Relaxed structures: Hf2GaSb3

In Hf2GaSb3, one Ga atom in 4 was replaced by Zn, Ge or Hg. All runs used one cell of 24 atoms, in which the atoms and the lattice relaxed.

Zn substituting for Ga in Hf2GaSb3 (P-4m2), 1 in 4, relaxed in PBEsol (VASP):
{"group": "I-4m2", "cell": {"a": 7.76, "c": 17.144}, "sites": [["Ga", "2b", 0, 0, 0.5], ["Ga", "4f", 0, 0.5, 0.5003], ["Hf", "8i", 0, 0.2504, 0.3701], ["Hf", "8i", 0, 0.254, 0.8687], ["Sb", "8g", 0.2471, 0.2471, 0], ["Sb", "8i", 0, 0.2488, 0.6913], ["Sb", "8i", 0, 0.2497, 0.1912], ["Zn", "2a", 0, 0, 0]]}

Ge substituting for Ga in Hf2GaSb3 (P-4m2), 1 in 4, relaxed in PBEsol (VASP):
{"group": "I-4m2", "cell": {"a": 7.774, "c": 17.12}, "sites": [["Ga", "2b", 0, 0, 0.5], ["Ga", "4f", 0, 0.5, 0.0005], ["Ge", "2a", 0, 0, 0], ["Hf", "8i", 0, 0.2478, 0.8712], ["Hf", "8i", 0, 0.2501, 0.3697], ["Sb", "8g", 0.2475, 0.2475, 0.5], ["Sb", "8i", 0, 0.2498, 0.1923], ["Sb", "8i", 0, 0.2513, 0.6921]]}

Hg substituting for Ga in Hf2GaSb3 (P-4m2), 1 in 4, relaxed in PBEsol (VASP):
{"group": "I-4m2", "cell": {"a": 7.819, "c": 17.138}, "sites": [["Ga", "2b", 0, 0, 0.5], ["Ga", "4f", 0, 0.5, 0.5002], ["Hf", "8i", 0, 0.2513, 0.3693], ["Hf", "8i", 0, 0.2592, 0.8682], ["Hg", "2a", 0, 0, 0], ["Sb", "8g", 0.2456, 0.2456, 0.5], ["Sb", "8i", 0, 0.2474, 0.692], ["Sb", "8i", 0, 0.2487, 0.1906]]}
